Relaxed structures: Sc5Pd4Au

Films of Sc5Pd4Au were cut with (110) or (101) faces. Each has the bulk's composition, and bare surfaces. Indices refer to the conventional cell of the ordered crystal (P4/mmm). On the cubic axes of the simpler crystal in which Pd and Au aren't told apart, (110) is of the type {110} and (101) is of the type {510}. The in-plane lattice was held at the bulk's, and all atoms relaxed.

The (110) surface of Sc5Pd4Au (P4/mmm), 9.2 Å film, relaxed in r2SCAN:
40
Lattice="16.8412 0 0 0 4.6478 0 0 0 19.9123" pbc="T T F"
Sc 6.673 2.324 6.384
Sc 10.168 2.324 6.384
Sc 0 2.324 6.49
Sc 3.34 2.324 6.494
Sc 13.501 2.324 6.494
Au 8.421 0 6.567
Pd 5.017 0 6.732
Pd 11.824 0 6.732
Pd 1.675 0 6.752
Pd 15.166 0 6.752
Au 8.421 2.324 8.627
Pd 5.06 2.324 8.744
Pd 11.781 2.324 8.744
Sc 0 0 8.832
Sc 3.363 0 8.837
Sc 6.701 0 8.807
Sc 10.14 0 8.807
Sc 13.479 0 8.837
Pd 1.68 2.324 8.764
Pd 15.161 2.324 8.764
Pd 1.68 0 11.148
Pd 15.161 0 11.148
Sc 0 2.324 11.08
Sc 3.363 2.324 11.076
Sc 6.701 2.324 11.106
Sc 10.14 2.324 11.106
Sc 13.479 2.324 11.076
Pd 5.06 0 11.168
Pd 11.781 0 11.168
Au 8.421 0 11.285
Pd 1.675 2.324 13.16
Pd 5.017 2.324 13.18
Pd 11.824 2.324 13.18
Pd 15.166 2.324 13.16
Au 8.421 2.324 13.345
Sc 0 0 13.422
Sc 3.34 0 13.418
Sc 13.501 0 13.418
Sc 6.673 0 13.528
Sc 10.168 0 13.528

The (110) surface of Sc5Pd4Au (P4/mmm), 9.2 Å film, relaxed in PBEsol:
40
Lattice="16.7052 0 0 0 4.6084 0 0 0 19.9123" pbc="T T F"
Sc 6.613 2.304 6.401
Sc 10.092 2.304 6.401
Sc 0 2.304 6.513
Sc 3.311 2.304 6.515
Sc 13.394 2.304 6.515
Au 8.353 0 6.605
Pd 1.662 0 6.779
Pd 4.977 0 6.759
Pd 11.728 0 6.759
Pd 15.043 0 6.779
Au 8.353 2.304 8.621
Pd 5.02 2.304 8.744
Pd 11.685 2.304 8.744
Sc 0 0 8.848
Sc 6.647 0 8.822
Sc 10.058 0 8.822
Pd 1.668 2.304 8.765
Pd 15.037 2.304 8.765
Sc 3.335 0 8.851
Sc 13.37 0 8.851
Pd 1.668 0 11.147
Pd 15.037 0 11.147
Sc 0 2.304 11.064
Sc 3.335 2.304 11.061
Sc 6.647 2.304 11.09
Sc 10.058 2.304 11.09
Sc 13.37 2.304 11.061
Pd 5.02 0 11.168
Pd 11.685 0 11.168
Au 8.353 0 11.291
Pd 1.662 2.304 13.134
Pd 15.043 2.304 13.134
Pd 4.977 2.304 13.153
Pd 11.728 2.304 13.153
Au 8.353 2.304 13.307
Sc 0 0 13.4
Sc 3.311 0 13.398
Sc 13.394 0 13.398
Sc 6.613 0 13.512
Sc 10.092 0 13.512

The (101) surface of Sc5Pd4Au (P4/mmm), 12.8 Å film, relaxed in r2SCAN:
40
Lattice="17.1589 0 0 0 3.2865 0 0 0 25.1629" pbc="T T F"
Sc 9.982 0 6.555
Pd 1.429 1.643 6.716
Sc 13.288 0 7.22
Pd 4.455 1.643 7.299
Sc 16.675 0 7.73
Au 8.156 1.643 7.867
Pd 11.36 1.643 8.206
Sc 2.667 0 8.457
Sc 5.964 0 8.833
Pd 14.652 1.643 8.895
Pd 0.627 1.643 9.733
Sc 9.421 0 9.756
Sc 12.671 0 10.32
Pd 4.113 1.643 10.329
Au 7.263 1.643 10.891
Sc 15.896 0 10.958
Sc 2.022 0 11.601
Pd 10.774 1.643 11.654
Sc 5.295 0 12.236
Pd 13.954 1.643 12.245
Sc 8.72 0 12.927
Pd 0.061 1.643 12.918
Pd 3.241 1.643 13.509
Sc 11.993 0 13.562
Sc 15.278 0 14.205
Au 6.751 1.643 14.272
Sc 1.344 0 14.842
Pd 9.901 1.643 14.834
Sc 4.593 0 15.407
Pd 13.388 1.643 15.43
Sc 8.051 0 16.33
Pd 16.522 1.643 16.268
Sc 11.347 0 16.705
Pd 2.655 1.643 16.957
Au 5.859 1.643 17.295
Sc 14.498 0 17.433
Sc 0.726 0 17.942
Pd 9.559 1.643 17.864
Pd 12.585 1.643 18.447
Sc 4.033 0 18.608

The (101) surface of Sc5Pd4Au (P4/mmm), 12.8 Å film, relaxed in PBEsol:
40
Lattice="17.02 0 0 0 3.2586 0 0 0 25.1629" pbc="T T F"
Sc 9.902 0 6.604
Pd 1.417 1.629 6.78
Sc 13.166 0 7.262
Pd 4.384 1.629 7.334
Sc 16.526 0 7.756
Au 8.084 1.629 7.911
Pd 11.251 1.629 8.277
Sc 2.637 0 8.508
Sc 5.902 0 8.841
Pd 14.521 1.629 8.939
Pd 0.6 1.629 9.746
Sc 9.341 0 9.785
Sc 12.573 0 10.341
Pd 4.096 1.629 10.354
Au 7.183 1.629 10.896
Sc 15.76 0 10.972
Sc 2.004 0 11.605
Pd 10.701 1.629 11.662
Sc 5.25 0 12.249
Pd 13.837 1.629 12.267
Sc 8.651 0 12.914
Pd 0.064 1.629 12.896
Pd 3.2 1.629 13.501
Sc 11.897 0 13.558
Sc 15.161 0 14.191
Au 6.718 1.629 14.266
Sc 1.328 0 14.822
Pd 9.805 1.629 14.808
Sc 4.56 0 15.378
Pd 13.301 1.629 15.417
Pd 16.401 1.629 16.224
Sc 7.999 0 16.321
Sc 11.265 0 16.655
Pd 2.65 1.629 16.886
Au 5.817 1.629 17.252
Sc 14.395 0 17.407
Pd 9.517 1.629 17.829
Sc 0.735 0 17.9
Pd 12.484 1.629 18.382
Sc 3.999 0 18.559
